Relaxed structures: Ba2BiTaO6

The crystal structure of Ba2BiTaO6 was changed from C2/m to Fm-3m or R-3. The composition was held, and the atoms and the lattice relaxed within each structure's symmetry.

Ba2BiTaO6 (C2/m), relaxed in PBE (VASP):
{"group": "C2/m", "cell": {"a": 10.564, "b": 6.107, "c": 6.166, "beta": 125.23}, "sites": [["Ba", "4i", 0.2487, 0, 0.2434], ["Bi", "2c", 0, 0, 0.5], ["O", "4i", 0.2286, 0.5, 0.2926], ["O", "8j", 0.0349, 0.2679, 0.8075], ["Ta", "2b", 0, 0.5, 0]]}
